Relaxed structures: In4As3Sb

One point defect at a time was put into In4As3Sb: As vacancy (site 1 of 2); Sb vacancy; As-on-Sb antisite. The perfect cell has 32 atoms. Its lattice was held, and the atoms relaxed.

A neutral As vacancy (site 1 of 2) in In4As3Sb (I-42m), 32-atom cell, relaxed in r2SCAN (VASP):
{"group": "I-4m2", "cell": {"a": 8.807, "c": 24.87}, "sites": [["As", "2b", 0, 0, 0.5], ["As", "2c", 0, 0.5, 0.25], ["As", "2d", 0, 0.5, 0.75], ["As", "16j", 0.246, 0.2488, 0.1236], ["In", "8i", 0, 0.2145, 0.9388], ["In", "8i", 0, 0.2423, 0.4364], ["In", "8i", 0, 0.2602, 0.1862], ["In", "8i", 0, 0.2644, 0.6831], ["Sb", "4e", 0, 0, 0.2523], ["Sb", "4f", 0, 0.5, 0.503]]}

A neutral As vacancy (site 1 of 2) in In4As3Sb (I-42m), 32-atom cell, relaxed in PBEsol (VASP):
{"group": "I-4m2", "cell": {"a": 8.774, "c": 24.771}, "sites": [["As", "2b", 0, 0, 0.5], ["As", "2c", 0, 0.5, 0.25], ["As", "2d", 0, 0.5, 0.75], ["As", "16j", 0.2446, 0.2469, 0.1229], ["In", "8i", 0, 0.2111, 0.9409], ["In", "8i", 0, 0.2428, 0.4362], ["In", "8i", 0, 0.2587, 0.1865], ["In", "8i", 0, 0.2664, 0.6821], ["Sb", "4e", 0, 0, 0.2539], ["Sb", "4f", 0, 0.5, 0.5031]]}

A neutral Sb vacancy in In4As3Sb (I-42m), 32-atom cell, relaxed in r2SCAN (VASP):
{"group": "I-4m2", "cell": {"a": 8.807, "c": 24.87}, "sites": [["As", "4e", 0, 0, 0.2544], ["As", "4f", 0, 0.5, 0.001], ["As", "16j", 0.2437, 0.244, 0.8774], ["In", "8i", 0, 0.2354, 0.1867], ["In", "8i", 0, 0.2401, 0.944], ["In", "8i", 0, 0.2456, 0.6818], ["In", "8i", 0, 0.2619, 0.4345], ["Sb", "2b", 0, 0, 0.5], ["Sb", "2c", 0, 0.5, 0.25], ["Sb", "2d", 0, 0.5, 0.75]]}

A neutral Sb vacancy in In4As3Sb (I-42m), 32-atom cell, relaxed in PBEsol (VASP):
{"group": "I-4m2", "cell": {"a": 8.774, "c": 24.771}, "sites": [["As", "4e", 0, 0, 0.2551], ["As", "4f", 0, 0.5, 0.0007], ["As", "16j", 0.2428, 0.2433, 0.8777], ["In", "8i", 0, 0.2348, 0.1869], ["In", "8i", 0, 0.2371, 0.9449], ["In", "8i", 0, 0.2467, 0.6812], ["In", "8i", 0, 0.2622, 0.4345], ["Sb", "2b", 0, 0, 0.5], ["Sb", "2c", 0, 0.5, 0.25], ["Sb", "2d", 0, 0.5, 0.75]]}

A neutral As-on-Sb antisite in In4As3Sb (I-42m), 32-atom cell, relaxed in r2SCAN (VASP):
{"group": "I-4m2", "cell": {"a": 8.807, "c": 24.87}, "sites": [["As", "2a", 0, 0, 0], ["As", "4e", 0, 0, 0.2522], ["As", "4f", 0, 0.5, 0.5001], ["As", "16j", 0.2473, 0.2473, 0.8761], ["In", "8i", 0, 0.2374, 0.186], ["In", "8i", 0, 0.242, 0.6837], ["In", "8i", 0, 0.2505, 0.9388], ["In", "8i", 0, 0.2621, 0.4352], ["Sb", "2b", 0, 0, 0.5], ["Sb", "2c", 0, 0.5, 0.25], ["Sb", "2d", 0, 0.5, 0.75]]}

A neutral As-on-Sb antisite in In4As3Sb (I-42m), 32-atom cell, relaxed in PBEsol (VASP):
{"group": "I-4m2", "cell": {"a": 8.774, "c": 24.771}, "sites": [["As", "2a", 0, 0, 0], ["As", "4e", 0, 0, 0.2523], ["As", "4f", 0, 0.5, 0.5002], ["As", "16j", 0.2472, 0.2472, 0.8761], ["In", "8i", 0, 0.2373, 0.1861], ["In", "8i", 0, 0.2422, 0.6836], ["In", "8i", 0, 0.2504, 0.9388], ["In", "8i", 0, 0.262, 0.4352], ["Sb", "2b", 0, 0, 0.5], ["Sb", "2c", 0, 0.5, 0.25], ["Sb", "2d", 0, 0.5, 0.75]]}
